Crystal record: TiCrFe2Ir2Al2 (P-4m2)

This crystal was built from TiMnFe2Ir2Al2 (P-4m2) by rearranging the Al and Ti atoms into a pattern of space group P-4m2, then replacing Mn by Cr.

Structure relaxed by PBEsol in the program VASP. Relaxed separately: the machine-learned potential SevenNet-l3i5.

Computing times, on virtual CPUs of a shared Intel Xeon server
Method | k-points | One run
PBEsol (VASP) | 10×10×7 | not given
mBEEF (VASP) | 10×10×7 | not given
SevenNet-l3i5 | n/a | under 1 s on 1 CPU
PBEsol+DMFT (w2dynamics) | 10×10×8 | 17 min on 8 CPUs
One run is the wall time to compute the 8-atom cell from scratch, at fixed geometry with those k-points, plus any analysis of its bands, orbitals and charges, which differs between methods. DMFT's k-points and times are for primitive cells, which can have fewer atoms, and one run covers its bands and all the iterations of its loop.

The anisotropy is the energy with the spins across an axis, as a mean over such directions, less that with them along it. Here that axis is the crystal's main axis of symmetry. It is the spin-orbit part alone, with no dipolar or shape energy, for a perfectly ordered crystal at 0 K, from the magnetic force theorem on a finer k-mesh than the one listed (in the first method, 16×16×11). In tests on 17 metals, PBEsol gave the measured sign for 16, but came within a factor of two for only 10. Bulk TiCrFe2Ir2Al2 was computed with parallel spins. At its relaxed geometry under PBEsol, one antiparallel start ends about 55 meV per magnetic atom lower, so the moment, gap and stability given are not the ground state's.

data_TiCrFe2Ir2Al2
_symmetry_space_group_name_H-M 'P-4m2'
_symmetry_Int_Tables_number 115
_cell_length_a 4.149
_cell_length_b 4.149
_cell_length_c 5.894
_cell_angle_alpha 90
_cell_angle_beta 90
_cell_angle_gamma 90
loop_
_atom_site_label
_atom_site_fract_x
_atom_site_fract_y
_atom_site_fract_z
Ti1 0.5 0.5 0
Al1 0 0 0.5
Al2 0 0 0
Cr1 0.5 0.5 0.5
Fe1 0.5 0 0.2544
Ir1 0 0.5 0.2536

Formation energy (eV/atom): PBEsol gives −0.519, SevenNet-l3i5 gives −0.544
Spin moment per atom (μB): PBEsol gives 0.25
Volume per atom (Å³): PBEsol gives 12.68, SevenNet-l3i5 gives 13.05
Magnetocrystalline anisotropy (positive for an easy axis), in meV/atom: PBEsol gives −0.136

It has no band gap in PBEsol, and the states at the Fermi level are mainly Cr d and Fe d. Dynamical mean-field theory (PBEsol+DMFT in w2dynamics; U = 4.5 eV and J = 0.7 eV on Cr d; U = 6.6 eV and J = 0.82 eV on Fe d; U = 3.7 eV and J = 0.57 eV on Ti d) describes the paramagnet at 600 K. Such results depend on U and J. The paramagnet is a bad metal, in which d electrons of Cr scatter too strongly to form quasiparticles, so it has no mass enhancement. It has unscreened d moments of up to 2.3 μB.

At 0 K, SevenNet-l3i5 finds no imaginary vibration in a supercell of 64 atoms.